Crystal record: Sc2TaNbRu2Fe2 (Pma2)

This crystal was derived from ScTaRuFe (P4mm; itself made from TiFe by substitution) by making a 2 + 2 superlattice of Ta and Nb (110) planes.

Structure relaxed by PBEsol in the program Quantum ESPRESSO. Relaxed separately: the machine-learned potential SevenNet-l3i5.

Computing times, on virtual CPUs of a shared server
Method | k-points | One run
PBEsol (Quantum ESPRESSO) | 8×6×4 | 20 min on 16 CPUs
SevenNet-l3i5 | n/a | under 1 s on 1 CPU
One run is the wall time to compute the 16-atom cell from scratch, at fixed geometry with those k-points, plus any analysis of its bands, orbitals and charges, which differs between methods.

The density of states is a broadened average over interpolated bands, and can be 20% or more from the value at the Fermi level itself. The spins were started parallel, and another order may lie lower.

data_Sc2TaNbRu2Fe2
_symmetry_space_group_name_H-M 'Pma2'
_symmetry_Int_Tables_number 28
_cell_length_a 4.371
_cell_length_b 8.742
_cell_length_c 6.24
_cell_angle_alpha 90
_cell_angle_beta 90
_cell_angle_gamma 90
loop_
_atom_site_label
_atom_site_fract_x
_atom_site_fract_y
_atom_site_fract_z
Sc1 0.25 0.1247 0.004
Sc2 0.25 0.6253 0.005
Fe1 0.75 0.1252 0.2664
Fe2 0.25 0.3752 0.2667
Ru1 0.75 0.1251 0.7378
Ru2 0.25 0.3751 0.7385
Nb1 0.25 0.1254 0.4899
Ta1 0.25 0.6246 0.4916

Property | PBEsol | SevenNet-l3i5
Formation energy (eV/atom) | −0.370 | −0.356
Spin moment per atom (μB) | 0.03 | n/a
Volume per atom (Å³) | 14.90 | 15.52
Bulk modulus (GPa) | n/a | 144
Density of states within 0.4 eV of E_F (states/eV per atom) | 0.46 | n/a

It has no band gap in PBEsol.

At 0 K, SevenNet-l3i5 finds no imaginary vibration in a supercell of 64 atoms.